Hexagonal Ti3IrPdIn3 from first principles

This crystal was built from Ti3IrRhIn3 (P-6) by replacing Rh by Pd.

Method
r2SCAN: meta-GGA DFT, gave the structure
HSE06: hybrid DFT, relaxed for itself

Computing times, on virtual CPUs of a shared Intel Xeon server
Method | k-points | One run
r2SCAN | 6×6×11 | 1.7 min on 1 CPU
r2SCAN+SOC | 6×6×11 | 2.8 min on 2 CPUs
HSE06 | 5×5×9 | 1.7 min on 6 CPUs
One run is the wall time to compute the 8-atom cell from scratch, at fixed geometry with those k-points, plus any analysis of its bands, orbitals and charges, which differs between methods.

The resistivity is only the part that phonons cause in a perfect, ordered crystal, by the Boltzmann equation with harmonic phonons and no thermal expansion. In tests, half of 74 compounds measured 1.1 to 2 times r2SCAN's value, or 1.2 to 2.1 times PBEsol's, in part from their defects. A quarter measured more, carbides often several times as much, and a few about a third less than was computed. Spin-orbit coupling is left out, and can matter with Ir: in tests with Ta, W, Re, Ir and Pt, leaving it out put the resistivity 4 to 36% low. With a mean free path under about 3 nm a real metal's resistivity begins to saturate. That is left out, and may be why PBEsol puts titanium's and vanadium's about 25% high. Vanadium's is 60% high in r2SCAN, which makes its coupling too strong. The mean over directions is the inverse of the mean conductivity, and is near a polycrystal's value. HSE06 tends to make a metal's bands too wide and its moments too large, so a GGA is often nearer to measurement.

Properties
Formation energy (eV/atom): r2SCAN gives −0.539, HSE06 gives −0.558
Volume per atom (Å³): r2SCAN gives 17.92, HSE06 gives 17.82
Resistivity from phonons at 300 K (mean over directions), in μΩ cm: r2SCAN gives 135

It has no band gap in r2SCAN, and the states at the Fermi level are mainly Ti d. It has none in HSE06 either.

Stability
At 0 K, r2SCAN finds no imaginary vibration in a supercell of 128 atoms.

Structure
The crystal is hexagonal (P-6). Its primitive cell in extended XYZ format, in Å:
8
Lattice="7.3429 0 0 -3.6715 6.3592 0 0 0 3.0705" pbc="T T T"
Ti 1.425 5.816 0
Ti -2.078 4.686 0
Ti 0.653 2.217 0
Pd 0 0 1.535
In 2.851 3.664 1.535
In 2.744 0.637 1.535
In 5.419 2.058 1.535
Ir 0 4.239 1.535